Relaxed structures: CsMnSb

In CsMnSb, every Mn atom was replaced by V, Fe or Hf. Each began in the structure of CsMnSb, and the atoms and the lattice relaxed within its symmetry.

CsMnSb (P4/nmm), spin-polarized, relaxed in PBEsol (GPAW):
{"group": "P4/nmm", "origin": 2, "cell": {"a": 4.559, "c": 9.121}, "sites": [["Cs", "2c", 0.25, 0.25, 0.3499], ["Mn", "2a", 0.25, 0.75, 0], ["Sb", "2c", 0.25, 0.25, 0.839]]}

CsMnSb (P4/nmm), spin-polarized, relaxed in LDA (SIESTA):
{"group": "P4/nmm", "origin": 2, "cell": {"a": 4.509, "c": 8.798}, "sites": [["Cs", "2c", 0.25, 0.25, 0.3571], ["Mn", "2a", 0.25, 0.75, 0], ["Sb", "2c", 0.25, 0.25, 0.8344]]}

CsFeSb (P4/nmm), spin-polarized, relaxed in LDA (SIESTA) (doubtful: it relaxed to a cell whose proportions differ from the given one's by over 8%):
{"group": "P4/nmm", "origin": 2, "cell": {"a": 4.141, "c": 11.149}, "sites": [["Cs", "2c", 0.25, 0.25, 0.3158], ["Fe", "2a", 0.25, 0.75, 0], ["Sb", "2c", 0.25, 0.25, 0.8682]]}
